Mg2NbO4 (Imma)

Mg2NbO4 was built from Mg2TiO4 (Imma) by replacing Ti by Nb.

How was it computed?
VASP relaxed the cell in PBE, with PBE PAW potentials (O, Mg, Nb_sv), a 520 eV cutoff, Gaussian smearing of 0.1 eV. A copy was also relaxed with the machine-learned potential MACE-MPA-0.

Computing times, on virtual CPUs of a shared server
Method | k-points | One run
PBE (VASP) | 7×7×7 | 4.1 min on 2 CPUs
MACE-MPA-0 | n/a | under 1 s on 1 CPU
One run is the wall time to compute the 14-atom cell from scratch, at fixed geometry with those k-points, plus any analysis of its bands, orbitals and charges, which differs between methods.

A machine-learned potential finds that this structure, once disturbed, distorts and gains at least 13 meV per atom. The density of states is a broadened average over interpolated bands, and can be 20% or more from the value at the Fermi level itself. The orbitals' densities at the program's own Fermi level add up to more than the PBE density of states. Two such values in three are over 10% too low, and some by half.

Where are the atoms?
The crystal is orthorhombic (Imma). Its primitive cell in extended XYZ format, in Å:
14
Lattice="-3.1425 2.9268 4.3781 3.1425 -2.9268 4.3781 3.1425 2.9268 -4.3781" pbc="T T T"
O -1.548 1.463 4.294
O 1.548 1.463 4.294
O 0 0.063 2.39
O 0 2.864 2.39
O 3.143 0.063 1.988
O 1.594 1.463 0.084
O 3.143 2.864 1.988
O 4.691 1.463 0.084
Mg 0 4.39 1.104
Mg 1.571 1.463 2.189
Mg -1.571 1.463 2.189
Mg 3.143 -1.463 3.274
Nb 3.143 0 0
Nb 0 0 4.378

What is known of its stability?
At 0 K, MACE-MPA-0 finds it unstable, with imaginary vibration at the zone centre (down to 143i cm⁻¹).

What does the calculation predict?
Formation energy (eV/atom): PBE gives −2.657, MACE-MPA-0 gives −2.708
Volume per atom (Å³): PBE gives 11.51, MACE-MPA-0 gives 11.69
Bulk modulus (GPa): MACE-MPA-0 gives 148
Density of states within 0.4 eV of E_F (states/eV per atom): PBE gives 0.17

It has no band gap in PBE, and the states at the Fermi level are mainly Nb d.